Crystal record: Zr2MoN3 (C2/m)

The starting structure is that of ZrN (P6_3/mmc), with 1/3 of the Zr replaced by Mo in one ordered arrangement.

r2SCAN: meta-GGA DFT (our DFT code), gave the structure
HSE06: hybrid DFT (our DFT code), at the r2SCAN geometry
PBEsol: plane-wave DFT (our DFT code), relaxed for itself
MACE-MPA-0: machine-learned potential, relaxed for itself

Computing times, on virtual CPUs of a shared AMD EPYC server
Method | k-points | One run
r2SCAN (our DFT code) | 11×11×5 | 2.4 min on 1 CPU
r2SCAN (VASP) | 11×11×5 | not given
PBEsol (our DFT code) | 11×11×5 | 83 s on 1 CPU
r2SCAN (our DFT code, second run) | 11×11×5 | 83 s on 1 CPU
HSE06 (our DFT code) | 10×10×5 | 63 s on 12 CPUs
MACE-MPA-0 | n/a | under 1 s on 1 CPU
One run is the wall time to compute the 12-atom cell from scratch, at fixed geometry with those k-points, plus any analysis of its bands, orbitals and charges, which differs between methods.

HSE06 tends to make a metal's bands too wide and its moments too large, so a GGA is often nearer to measurement. The density of states is a broadened average over interpolated bands, and can be 20% or more from the value at the Fermi level itself.

The crystal is monoclinic (C2/m). Its primitive cell in fractional coordinates:
a, b, c = 3.069, 6.357, 7.663 Å; α, β, γ = 110.53°, 90°, 103.97°
N 0.3226 0.6452 0.1515
N 0.1645 0.3291 0.3254
N 0 0 0.5
N 0.8355 0.6709 0.6746
N 0.6774 0.3548 0.8485
N 0.5 0 0
Zr 0.3583 0.7167 0.464
Zr 0.6417 0.2833 0.536
Zr 0.0345 0.0689 0.8147
Zr 0.9655 0.9311 0.1853
Mo 0.3058 0.6117 0.8571
Mo 0.6942 0.3883 0.1429

At 0 K, PBEsol finds no imaginary vibration at the zone centre.

Property | r2SCAN | HSE06 | PBEsol | MACE-MPA-0
Formation energy (eV/atom) | −1.403 | n/a | −1.416 | −1.190
Volume per atom (Å³) | 11.28 | n/a | 11.02 | 11.56
Bulk modulus (GPa) | n/a | n/a | 295 | 230
Density of states within 0.4 eV of E_F (states/eV per atom) | 0.30 | 0.23 | 0.33 | n/a
Shear modulus (GPa) | n/a | n/a | 171 | 102
Debye temperature from elasticity (K) | n/a | n/a | 685 | 536
Highest phonon at Γ (cm⁻¹) | n/a | n/a | 645 | 517

It has no band gap in r2SCAN, and the states at the Fermi level are mainly Zr d and Mo d. It has none in HSE06 either.